Crystal record: W4CoRhAl6 (P-3m1)

This crystal was derived from Nb2IrAl3 (P63/mmc) by replacing 50% of the Ir by Rh in an ordered pattern, then replacing Nb by W, then replacing Ir by Co.

How was it computed?
The geometry is from r2SCAN (VASP, 450 eV cutoff) under symmetry constraints. Values from the machine-learned potential PET-OMat-S follow a separate relaxation.

Computing times, on virtual CPUs of a shared Intel Xeon server
Method | k-points | One run
r2SCAN (VASP) | 8×8×4 | not given
r2SCAN (GPAW) | 8×8×4 | 14 min on 8 CPUs
MVS (VASP) | 8×8×4 | not given
PET-OMat-S | n/a | under 1 s on 1 CPU
One run is the wall time to compute the 12-atom cell from scratch, at fixed geometry with those k-points, plus any analysis of its bands, orbitals and charges, which differs between methods.

The properties listed below are for a state with no moment on Co. The density of states is a broadened average over interpolated bands, and can be 20% or more from the value at the Fermi level itself.

What does the calculation predict?
Formation energy (eV/atom): r2SCAN gives −0.317, PET-OMat-S gives −0.256
Volume per atom (Å³): r2SCAN gives 13.91, PET-OMat-S gives 14.23
Bulk modulus (GPa): PET-OMat-S gives 186
Density of states within 0.4 eV of E_F (states/eV per atom): r2SCAN gives 0.43

It has no band gap in r2SCAN, and the states at the Fermi level are mainly W d and Co d.

What is known of its stability?
At 0 K, PET-OMat-S finds no imaginary vibration in a supercell of 48 atoms.

Where are the atoms?
The crystal is trigonal (P-3m1). Its primitive cell in POSCAR format:
W4CoRhAl6
1.0
5.024 0 0
-2.512 4.3509 0
0 0 7.6345
Al W Rh Co
6 4 1 1
Direct
0.8307 0.6614 0.2568
0.1693 0.3386 0.7432
0.1693 0.8307 0.7432
0.8307 0.1693 0.2568
0.3386 0.1693 0.2568
0.6614 0.8307 0.7432
0.3333 0.6667 0.0718
0.6667 0.3333 0.9282
0.6667 0.3333 0.5726
0.3333 0.6667 0.4274
0 0 0
0 0 0.5